Relaxed structures: MgLa2GeO6

A uniaxial stress strained MgLa2GeO6 along [11-20]. Positive strain is tensile. The atoms and the rest of the lattice relaxed, so that the only stress is the imposed one.

MgLa2GeO6 (R-3), relaxed in PBEsol+D3(BJ) (VASP):
{"group": "R-3", "cell": {"a": 5.483, "c": 13.176}, "sites": [["Ge", "3b", 0, 0, 0.5], ["La", "6c", 0, 0, 0.2505], ["Mg", "3a", 0, 0, 0], ["O", "18f", 0.0121, 0.444, 0.2485]]}

MgLa2GeO6 (R-3), relaxed in MS-PBEl (VASP):
{"group": "R-3", "cell": {"a": 5.556, "c": 13.397}, "sites": [["Ge", "3b", 0, 0, 0.5], ["La", "6c", 0, 0, 0.2511], ["Mg", "3a", 0, 0, 0], ["O", "18f", 0.0159, 0.4427, 0.2478]]}

MgLa2GeO6 (R-3), relaxed in HSE12+SOC (our DFT code):
{"group": "R-3", "cell": {"a": 5.502, "c": 13.268}, "sites": [["Ge", "3b", 0, 0, 0.5], ["La", "6c", 0, 0, 0.2508], ["Mg", "3a", 0, 0, 0], ["O", "18f", 0.0157, 0.4482, 0.2476]]}

MgLa2GeO6 (R-3), +1% uniaxial strain along [11-20], relaxed in r2SCAN (our DFT code) (doubtful: the cells may differ in a second way, such as a distortion that only some of them made, so their differences needn't come from the stated change):
{"group": "P-1", "cell": {"a": 5.468, "b": 5.481, "c": 5.499, "alpha": 61.04, "beta": 60.27, "gamma": 60.17}, "sites": [["Ge", "1h", 0.5, 0.5, 0.5], ["La", "2i", 0.2495, 0.2466, 0.2548], ["Mg", "1a", 0, 0, 0], ["O", "2i", 0.2175, 0.7728, 0.302], ["O", "2i", 0.2606, 0.6694, 0.8103], ["O", "2i", 0.2982, 0.2214, 0.7033]]}

MgLa2GeO6 (R-3), +1% uniaxial strain along [11-20], relaxed in PBEsol (our DFT code) (doubtful: the cells may differ in a second way, such as a distortion that only some of them made, so their differences needn't come from the stated change):
{"group": "P-1", "cell": {"a": 5.446, "b": 5.465, "c": 5.49, "alpha": 61.09, "beta": 60.27, "gamma": 60.12}, "sites": [["Ge", "1a", 0, 0, 0], ["La", "2i", 0.2508, 0.2548, 0.2436], ["Mg", "1h", 0.5, 0.5, 0.5], ["O", "2i", 0.202, 0.2798, 0.8023], ["O", "2i", 0.2401, 0.8356, 0.6839], ["O", "2i", 0.2844, 0.7205, 0.1974]]}

MgLa2GeO6 (R-3), +1% uniaxial strain along [11-20], relaxed in PBEsol+D3(BJ) (VASP) (doubtful: the cells may differ in a second way, such as a distortion that only some of them made, so their differences needn't come from the stated change):
{"group": "C2/m", "cell": {"a": 9.424, "b": 5.415, "c": 5.538, "beta": 125.69}, "sites": [["Ge", "2c", 0, 0, 0.5], ["La", "4i", 0.2495, 0.5, 0.7445], ["Mg", "2b", 0, 0.5, 0], ["O", "4i", 0.242, 0, 0.8176], ["O", "8j", 0.0407, 0.2445, 0.3004]]}

MgLa2GeO6 (R-3), +1% uniaxial strain along [11-20], relaxed in HSE06 (our DFT code) (doubtful: the cells may differ in a second way, such as a distortion that only some of them made, so their differences needn't come from the stated change):
{"group": "P-1", "cell": {"a": 5.454, "b": 5.471, "c": 5.494, "alpha": 61.05, "beta": 60.31, "gamma": 60.18}, "sites": [["Ge", "1h", 0.5, 0.5, 0.5], ["La", "2i", 0.2494, 0.2455, 0.2562], ["Mg", "1a", 0, 0, 0], ["O", "2i", 0.2159, 0.7751, 0.3044], ["O", "2i", 0.2612, 0.6652, 0.8133], ["O", "2i", 0.3002, 0.22, 0.6999]]}

MgLa2GeO6 (R-3), +1% uniaxial strain along [11-20], relaxed in HSE12+SOC (our DFT code) (doubtful: the cells may differ in a second way, such as a distortion that only some of them made, so their differences needn't come from the stated change):
{"group": "P-1", "cell": {"a": 5.443, "b": 5.46, "c": 5.481, "alpha": 61.05, "beta": 60.3, "gamma": 60.18}, "sites": [["Ge", "1h", 0.5, 0.5, 0.5], ["La", "2i", 0.2494, 0.246, 0.2557], ["Mg", "1a", 0, 0, 0], ["O", "2i", 0.2172, 0.7743, 0.3032], ["O", "2i", 0.2611, 0.6667, 0.8116], ["O", "2i", 0.2992, 0.2212, 0.7006]]}

MgLa2GeO6 (R-3), +1% uniaxial strain along [11-20], relaxed in LDA (CP2K) (doubtful: the cells may differ in a second way, such as a distortion that only some of them made, so their differences needn't come from the stated change):
{"group": "P-1", "cell": {"a": 5.406, "b": 5.423, "c": 5.448, "alpha": 61.13, "beta": 60.31, "gamma": 60.17}, "sites": [["Ge", "1h", 0.5, 0.5, 0.5], ["La", "2i", 0.2495, 0.2461, 0.2553], ["Mg", "1a", 0, 0, 0], ["O", "2i", 0.2176, 0.7747, 0.3022], ["O", "2i", 0.2606, 0.6682, 0.8111], ["O", "2i", 0.298, 0.2218, 0.7007]]}

MgLa2GeO6 (R-3), +2% uniaxial strain along [11-20], relaxed in r2SCAN (our DFT code):
{"group": "P-1", "cell": {"a": 5.452, "b": 5.476, "c": 5.48, "alpha": 61.86, "beta": 60.7, "gamma": 60.7}, "sites": [["Ge", "1h", 0.5, 0.5, 0.5], ["La", "2i", 0.2497, 0.2521, 0.251], ["Mg", "1a", 0, 0, 0], ["O", "2i", 0.204, 0.7412, 0.3162], ["O", "2i", 0.2573, 0.6753, 0.8052], ["O", "2i", 0.3185, 0.2022, 0.7249]]}

MgLa2GeO6 (R-3), +2% uniaxial strain along [11-20], relaxed in PBEsol (our DFT code):
{"group": "P-1", "cell": {"a": 5.425, "b": 5.454, "c": 5.459, "alpha": 62.02, "beta": 60.86, "gamma": 60.88}, "sites": [["Ge", "1h", 0.5, 0.5, 0.5], ["La", "2i", 0.2494, 0.2529, 0.2513], ["Mg", "1a", 0, 0, 0], ["O", "2i", 0.2, 0.7382, 0.3188], ["O", "2i", 0.2542, 0.6723, 0.8093], ["O", "2i", 0.3238, 0.196, 0.7245]]}

MgLa2GeO6 (R-3), +2% uniaxial strain along [11-20], relaxed in HSE06 (our DFT code):
{"group": "P-1", "cell": {"a": 5.438, "b": 5.465, "c": 5.467, "alpha": 61.94, "beta": 60.81, "gamma": 60.78}, "sites": [["Ge", "1h", 0.5, 0.5, 0.5], ["La", "2i", 0.2501, 0.2527, 0.2511], ["Mg", "1a", 0, 0, 0], ["O", "2i", 0.2006, 0.7388, 0.3205], ["O", "2i", 0.259, 0.6729, 0.8068], ["O", "2i", 0.3223, 0.1994, 0.7259]]}

MgLa2GeO6 (R-3), +2% uniaxial strain along [11-20], relaxed in HSE12+SOC (our DFT code):
{"group": "P-1", "cell": {"a": 5.428, "b": 5.453, "c": 5.457, "alpha": 61.92, "beta": 60.78, "gamma": 60.76}, "sites": [["Ge", "1h", 0.5, 0.5, 0.5], ["La", "2i", 0.25, 0.2522, 0.2512], ["Mg", "1a", 0, 0, 0], ["O", "2i", 0.2026, 0.7406, 0.3186], ["O", "2i", 0.2588, 0.6734, 0.8061], ["O", "2i", 0.3204, 0.2015, 0.7244]]}

MgLa2GeO6 (R-3), +3% uniaxial strain along [11-20], relaxed in r2SCAN (our DFT code):
{"group": "P-1", "cell": {"a": 5.443, "b": 5.482, "c": 5.485, "alpha": 62.47, "beta": 60.76, "gamma": 60.79}, "sites": [["Ge", "1a", 0, 0, 0], ["La", "2i", 0.2502, 0.2503, 0.246], ["Mg", "1h", 0.5, 0.5, 0.5], ["O", "2i", 0.1791, 0.7739, 0.2993], ["O", "2i", 0.2436, 0.6947, 0.8246], ["O", "2i", 0.2975, 0.1817, 0.7634]]}

MgLa2GeO6 (R-3), +3% uniaxial strain along [11-20], relaxed in PBEsol (our DFT code):
{"group": "P-1", "cell": {"a": 5.414, "b": 5.46, "c": 5.466, "alpha": 62.61, "beta": 60.94, "gamma": 60.96}, "sites": [["Ge", "1a", 0, 0, 0], ["La", "2i", 0.2507, 0.2503, 0.2445], ["Mg", "1h", 0.5, 0.5, 0.5], ["O", "2i", 0.1731, 0.7736, 0.3061], ["O", "2i", 0.2478, 0.6911, 0.827], ["O", "2i", 0.3014, 0.1794, 0.7683]]}

MgLa2GeO6 (R-3), +3% uniaxial strain along [11-20], relaxed in MS-PBEl (VASP):
{"group": "P-1", "cell": {"a": 5.47, "b": 5.505, "c": 5.542, "alpha": 62.4, "beta": 60.65, "gamma": 60.81}, "sites": [["Ge", "1a", 0, 0, 0], ["La", "2i", 0.2523, 0.2525, 0.2405], ["Mg", "1h", 0.5, 0.5, 0.5], ["O", "2i", 0.1643, 0.7648, 0.313], ["O", "2i", 0.254, 0.697, 0.823], ["O", "2i", 0.3018, 0.177, 0.7851]]}

MgLa2GeO6 (R-3), +3% uniaxial strain along [11-20], relaxed in r2SCAN+D3(BJ) (our DFT code):
{"group": "P-1", "cell": {"a": 5.429, "b": 5.459, "c": 5.473, "alpha": 62.43, "beta": 60.62, "gamma": 60.57}, "sites": [["Ge", "1h", 0.5, 0.5, 0.5], ["La", "2i", 0.2498, 0.2502, 0.2522], ["Mg", "1a", 0, 0, 0], ["O", "2i", 0.2086, 0.7572, 0.3115], ["O", "2i", 0.2593, 0.6702, 0.8106], ["O", "2i", 0.3091, 0.2112, 0.7122]]}

MgLa2GeO6 (R-3), +3% uniaxial strain along [11-20], relaxed in HSE06 (our DFT code):
{"group": "P-1", "cell": {"a": 5.428, "b": 5.467, "c": 5.484, "alpha": 62.49, "beta": 60.83, "gamma": 60.88}, "sites": [["Ge", "1a", 0, 0, 0], ["La", "2i", 0.2509, 0.2516, 0.243], ["Mg", "1h", 0.5, 0.5, 0.5], ["O", "2i", 0.1714, 0.7692, 0.3054], ["O", "2i", 0.2478, 0.6962, 0.8236], ["O", "2i", 0.2998, 0.1785, 0.775]]}

MgLa2GeO6 (R-3), +3% uniaxial strain along [11-20], relaxed in HSE12+SOC (our DFT code):
{"group": "P-1", "cell": {"a": 5.418, "b": 5.459, "c": 5.464, "alpha": 62.51, "beta": 60.83, "gamma": 60.86}, "sites": [["Ge", "1a", 0, 0, 0], ["La", "2i", 0.2503, 0.2505, 0.2449], ["Mg", "1h", 0.5, 0.5, 0.5], ["O", "2i", 0.1757, 0.7734, 0.3014], ["O", "2i", 0.2441, 0.6945, 0.8257], ["O", "2i", 0.2987, 0.1794, 0.7671]]}

MgLa2GeO6 (R-3), +3% uniaxial strain along [11-20], other dimensions held, relaxed in r2SCAN (our DFT code):
{"group": "P-1", "cell": {"a": 5.469, "b": 5.512, "c": 5.512, "alpha": 62.11, "beta": 60.87, "gamma": 60.87}, "sites": [["Ge", "1a", 0, 0, 0], ["La", "2i", 0.2504, 0.2501, 0.2453], ["Mg", "1h", 0.5, 0.5, 0.5], ["O", "2i", 0.1749, 0.7706, 0.3027], ["O", "2i", 0.2442, 0.6965, 0.8238], ["O", "2i", 0.299, 0.1794, 0.7694]]}

MgLa2GeO6 (R-3), +3% uniaxial strain along [11-20], other dimensions held, relaxed in PBEsol (our DFT code):
{"group": "P-1", "cell": {"a": 5.446, "b": 5.488, "c": 5.488, "alpha": 62.29, "beta": 61.04, "gamma": 61.04}, "sites": [["Ge", "1a", 0, 0, 0], ["La", "2i", 0.2508, 0.2498, 0.2439], ["Mg", "1h", 0.5, 0.5, 0.5], ["O", "2i", 0.1696, 0.7709, 0.3088], ["O", "2i", 0.2471, 0.6924, 0.8267], ["O", "2i", 0.303, 0.1768, 0.7729]]}

MgLa2GeO6 (R-3), +3% uniaxial strain along [11-20], other dimensions held, relaxed in PBEsol+D3(BJ) (VASP):
{"group": "P-1", "cell": {"a": 5.414, "b": 5.456, "c": 5.456, "alpha": 62.34, "beta": 61.09, "gamma": 61.09}, "sites": [["Ge", "1a", 0, 0, 0], ["La", "2i", 0.2505, 0.2495, 0.2461], ["Mg", "1h", 0.5, 0.5, 0.5], ["O", "2i", 0.1741, 0.7725, 0.3076], ["O", "2i", 0.2464, 0.6885, 0.8277], ["O", "2i", 0.304, 0.1791, 0.764]]}

MgLa2GeO6 (R-3), +3% uniaxial strain along [11-20], other dimensions held, relaxed in HSE06 (our DFT code):
{"group": "P-1", "cell": {"a": 5.456, "b": 5.499, "c": 5.499, "alpha": 62.2, "beta": 60.96, "gamma": 60.96}, "sites": [["Ge", "1a", 0, 0, 0], ["La", "2i", 0.2508, 0.2505, 0.2432], ["Mg", "1h", 0.5, 0.5, 0.5], ["O", "2i", 0.1693, 0.7689, 0.3069], ["O", "2i", 0.2462, 0.6962, 0.8247], ["O", "2i", 0.3011, 0.1764, 0.7762]]}

MgLa2GeO6 (R-3), +3% uniaxial strain along [11-20], other dimensions held, relaxed in HSE12+SOC (our DFT code):
{"group": "P-1", "cell": {"a": 5.445, "b": 5.487, "c": 5.487, "alpha": 62.18, "beta": 60.94, "gamma": 60.94}, "sites": [["Ge", "1a", 0, 0, 0], ["La", "2i", 0.2507, 0.2504, 0.2438], ["Mg", "1h", 0.5, 0.5, 0.5], ["O", "2i", 0.1713, 0.7697, 0.3049], ["O", "2i", 0.2452, 0.6968, 0.8243], ["O", "2i", 0.2999, 0.1774, 0.7741]]}

MgLa2GeO6 (R-3), +3% uniaxial strain along [11-20], other dimensions held, relaxed in LDA (CP2K):
{"group": "P-1", "cell": {"a": 5.407, "b": 5.449, "c": 5.449, "alpha": 62.3, "beta": 61.06, "gamma": 61.06}, "sites": [["Ge", "1a", 0, 0, 0], ["La", "2i", 0.2507, 0.2497, 0.2453], ["Mg", "1h", 0.5, 0.5, 0.5], ["O", "2i", 0.1742, 0.774, 0.3033], ["O", "2i", 0.2451, 0.6945, 0.8262], ["O", "2i", 0.2987, 0.1797, 0.7692]]}
